Relaxed structures: Ge2SiC

One point defect at a time was put into Ge2SiC: Ge-on-C antisite; Si-on-Ge antisite (next to 3 C and 1 Si); C interstitial. The perfect cell has 36 atoms. Its lattice was held, and the atoms relaxed.

A neutral Ge-on-C antisite in Ge2SiC (P3m1), 36-atom cell, relaxed in PBE (GPAW):
{"group": "R3m", "cell": {"a": 10.776, "c": 18.264}, "sites": [["C", "3a", 0, 0, 0.2988], ["C", "3a", 0, 0, 0.6356], ["C", "18c", 0.0035, 0.3411, 0.9659], ["Ge", "3a", 0, 0, 0.0956], ["Ge", "3a", 0, 0, 0.4103], ["Ge", "3a", 0, 0, 0.7481], ["Ge", "3a", 0, 0, 0.965], ["Ge", "9b", 0.0803, 0.5401, 0.5955], ["Ge", "9b", 0.1082, 0.5541, 0.9343], ["Ge", "9b", 0.1106, 0.2212, 0.6005], ["Ge", "18c", 0.0022, 0.3346, 0.0761], ["Si", "9b", 0.103, 0.5515, 0.8033], ["Si", "9b", 0.1047, 0.5524, 0.4644], ["Si", "9b", 0.111, 0.2219, 0.4671]]}

A neutral Si-on-Ge antisite (next to 3 C and 1 Si) in Ge2SiC (P3m1), 36-atom cell, relaxed in PBE (GPAW):
{"group": "R3m", "cell": {"a": 10.776, "c": 18.264}, "sites": [["C", "9b", 0.2112, 0.1056, 0.7429], ["C", "9b", 0.2214, 0.1107, 0.4112], ["C", "9b", 0.2218, 0.1109, 0.0778], ["Ge", "3a", 0, 0, 0.0452], ["Ge", "3a", 0, 0, 0.378], ["Ge", "9b", 0.22, 0.11, 0.8544], ["Ge", "9b", 0.2204, 0.1102, 0.5225], ["Ge", "9b", 0.2222, 0.4444, 0.8556], ["Ge", "18c", 0.0008, 0.3357, 0.3777], ["Si", "3a", 0, 0, 0.2449], ["Si", "3a", 0, 0, 0.582], ["Si", "3a", 0, 0, 0.713], ["Si", "3a", 0, 0, 0.9126], ["Si", "18c", 0.001, 0.3335, 0.5775]]}

A neutral C interstitial in Ge2SiC (P3m1), 36-atom cell, relaxed in PBE (GPAW):
37
Lattice="5.3882 3.1109 -6.0879 5.3882 -3.1109 6.0879 0 -6.2218 -6.0879" pbc="T T T"
C 7.277 -4.203 -9.536
C 3.553 -4.078 -9.52
Si 2.104 -5.363 -6.633
Si 5.493 -5.184 -6.51
Si 9.031 -5.121 -6.486
Si 7.117 -2.035 -6.541
Si 3.494 -2.088 -6.445
Si 5.351 1.129 -6.445
Ge 3.699 -4.158 -5.461
Ge 5.311 -0.992 -5.511
Ge 7.237 -4.083 -5.444
C 0.543 -4.461 -3.781
C 5.325 -1 -3.464
C 5.391 -7.261 -3.426
C 3.687 -4.201 -3.448
C 7.055 -4.101 -3.422
C 1.717 -1.038 -3.432
C 8.875 -0.948 -3.422
C 10.253 -3.846 -3.174
Ge 2.033 -5.322 -2.884
Ge 3.549 -2.089 -2.855
Ge 5.379 1.082 -2.855
Ge 5.382 -5.177 -2.828
Ge 8.726 -5.105 -2.755
Ge 7.091 -2.02 -2.825
Si 5.358 -5.261 -0.399
Si 3.644 -2.165 -0.422
Si 7.182 -2.073 -0.386
Ge 5.689 -7.432 0.385
Ge 3.562 -4.226 0.644
Ge 7.098 -4.158 0.648
Ge 1.858 -1.124 0.627
Ge 5.377 -1.031 0.628
Ge 8.946 -0.958 0.648
Ge 7.202 -2.084 3.195
Ge 5.192 -5.004 3.333
Ge 3.582 -2.072 3.26
